Relaxed structures: La2GeI2

In La2GeI2, every I atom was replaced by Cl or Br. Each began in the structure of La2GeI2, and the atoms and the lattice relaxed within its symmetry.

La2GeI2 (R-3m), relaxed in r2SCAN+rVV10 (VASP):
{"group": "R-3m", "cell": {"a": 4.476, "c": 32.557}, "sites": [["Ge", "3a", 0, 0, 0], ["I", "6c", 0, 0, 0.2185], ["La", "6c", 0, 0, 0.3849]]}

La2GeBr2 (R-3m), relaxed in rev-vdW-DF2 (VASP):
{"group": "R-3m", "cell": {"a": 4.395, "c": 29.776}, "sites": [["Br", "6c", 0, 0, 0.2168], ["Ge", "3a", 0, 0, 0], ["La", "6c", 0, 0, 0.3906]]}

La2GeBr2 (R-3m), relaxed in LDA (CP2K):
{"group": "R-3m", "cell": {"a": 4.333, "c": 29.114}, "sites": [["Br", "6c", 0, 0, 0.2154], ["Ge", "3a", 0, 0, 0], ["La", "6c", 0, 0, 0.3915]]}

La2GeBr2 (R-3m), held on the lattice of La2GeI2, relaxed in r2SCAN+D3(BJ) (VASP):
{"group": "R-3m", "cell": {"a": 4.471, "c": 32.537}, "sites": [["Br", "6c", 0, 0, 0.2274], ["Ge", "3a", 0, 0, 0], ["La", "6c", 0, 0, 0.3854]]}

La2GeBr2 (R-3m), held on the lattice of La2GeI2, relaxed in rev-vdW-DF2 (VASP):
{"group": "R-3m", "cell": {"a": 4.455, "c": 32.366}, "sites": [["Br", "6c", 0, 0, 0.2266], ["Ge", "3a", 0, 0, 0], ["La", "6c", 0, 0, 0.3858]]}
